Relaxed structures: Ag2CdZn3AlGaS8

In Ag2CdZn3AlGaS8, every Ag atom was replaced by Na or Au. Each began in the structure of Ag2CdZn3AlGaS8, and the atoms and the lattice relaxed within its symmetry.

Ag2CdZn3AlGaS8 (P1), relaxed in PBEsol (our DFT code):
16
Lattice="6.3706 0.0118 -0.0038 0.0042 6.6421 0.0026 -0.0076 -0.0243 7.812" pbc="T T T"
S 2.514 0.079 0.002
S 2.498 3.326 1.87
Cd 6.359 3.316 1.98
Zn 3.155 5.565 1.955
S 5.478 5.663 2.056
S 2.243 6.419 3.932
Ag 3.15 2.106 3.986
S 5.641 2.083 4.037
Ga 6.318 6.554 3.967
S 5.479 5.455 5.779
Zn 6.34 3.305 5.87
Zn 3.142 5.504 5.883
S 2.292 3.331 6
S 5.401 2.302 7.711
Ag 0.033 -0.01 7.775
Al 3.147 2.246 7.794

Ag2CdZn3AlGaS8 (P1), relaxed in BLYP+D3 (SIESTA):
16
Lattice="6.429 0.0373 -0.0038 0.031 6.5909 -0.0016 -0.0076 -0.0292 7.94" pbc="T T T"
S 2.558 0.108 0.006
S 2.529 3.339 1.872
Cd 6.44 3.247 1.991
Zn 3.201 5.589 1.997
S 5.536 5.62 2.099
S 2.287 6.41 3.993
Ga 6.402 6.509 4.023
S 5.701 2.105 4.103
Ag 3.179 2.225 4.056
S 5.519 5.409 5.838
Zn 6.412 3.258 5.982
Zn 3.178 5.522 5.965
S 2.307 3.343 6.14
S 5.467 2.249 7.83
Al 3.211 2.264 7.923
Ag 0.103 6.407 7.894

Na2CdZn3AlGaS8 (P1), relaxed in r2SCAN (our DFT code):
16
Lattice="6.4218 0.0283 0.0016 0.0212 6.7048 0.0028 -0.0007 -0.0246 8.1758" pbc="T T T"
S 2.663 0.123 0.001
S 2.513 3.389 1.854
Zn 3.195 5.625 2.032
Cd 6.398 3.354 2.11
S 5.523 5.728 2.25
S 2.252 6.315 4.113
S 5.83 2.097 4.249
Na 3.104 2.17 4.16
Ga 6.397 6.587 4.152
S 5.514 5.485 5.927
Zn 6.407 3.344 6.149
Zn 3.178 5.56 6.169
S 2.312 3.396 6.402
S 5.45 2.496 8.087
Na 6.401 6.694 8.123
Al 3.208 2.318 8.165

Au2CdZn3AlGaS8 (P1), relaxed in r2SCAN (our DFT code):
16
Lattice="6.3955 0.0212 0.0269 0.014 6.6514 0.037 0.0301 0.016 7.9608" pbc="T T T"
S 2.577 0.159 0.133
Al 3.175 2.383 0.073
S 2.515 3.345 1.984
Cd 6.375 3.422 2.005
Zn 3.218 5.551 2.119
S 5.522 5.798 2.095
S 2.213 6.452 4.046
Ga 6.302 6.63 4.035
S 5.694 2.173 4.146
Au 3.297 1.928 4.474
S 5.404 5.488 5.836
Zn 6.34 3.317 6.073
Zn 3.02 5.631 6.102
S 2.295 3.388 6.201
Au 0.454 6.434 7.367
S 5.442 2.323 7.929

Au2CdZn3AlGaS8 (P1), relaxed in BLYP+D3 (SIESTA):
16
Lattice="6.4555 0.0098 0.0011 0.0023 6.5707 0.0434 -0.0015 0.0236 7.9122" pbc="T T T"
S 2.588 0.082 0.024
Al 3.209 2.283 0.03
S 2.5 3.304 1.926
Cd 6.437 3.246 1.956
Zn 3.181 5.541 2.071
S 5.519 5.607 2.105
S 2.271 6.472 4.007
Ga 6.419 6.464 4.026
S 5.758 2.09 4.081
Au 3.307 2.417 4.184
S 5.483 5.385 5.839
Zn 6.378 3.228 5.99
Zn 3.141 5.565 5.966
S 2.247 3.388 6.183
S 5.451 2.216 7.832
Au 0.184 6.301 7.813

Na2CdZn3AlGaS8 (P1), held on the lattice of Ag2CdZn3AlGaS8, relaxed in PBEsol (our DFT code):
16
Lattice="6.3706 0.0118 -0.0039 0.0042 6.6421 0.0026 -0.0076 -0.0243 7.8119" pbc="T T T"
S 2.624 0.122 -0.001
Al 3.168 2.32 0.004
S 2.476 3.372 1.838
Zn 3.161 5.566 1.936
Cd 6.362 3.33 2.022
S 5.455 5.641 2.072
S 2.209 6.283 3.924
Ga 6.321 6.502 3.945
Na 3.114 2.097 4.006
S 5.747 2.043 4.052
S 5.426 5.384 5.676
Zn 6.345 3.299 5.874
Zn 3.134 5.504 5.894
S 2.256 3.387 6.091
Na 0.009 0.002 7.713
S 5.387 2.417 7.738

Na2CdZn3AlGaS8 (P1), held on the lattice of Ag2CdZn3AlGaS8, relaxed in r2SCAN (our DFT code):
16
Lattice="6.4182 0.0144 -0.0037 0.0068 6.6772 0.0021 -0.0074 -0.0251 7.9047" pbc="T T T"
S 2.639 0.13 -0.002
S 2.504 3.381 1.834
Cd 6.409 3.342 2.04
Zn 3.185 5.599 1.96
S 5.499 5.681 2.122
Na 3.134 2.122 4.041
S 2.222 6.319 3.972
Ga 6.373 6.543 3.999
S 5.795 2.054 4.103
S 5.478 5.425 5.739
Zn 6.396 3.318 5.944
Zn 3.161 5.532 5.962
S 2.283 3.393 6.171
Na -0.005 -0.009 7.822
S 5.42 2.432 7.82
Al 3.191 2.304 7.901
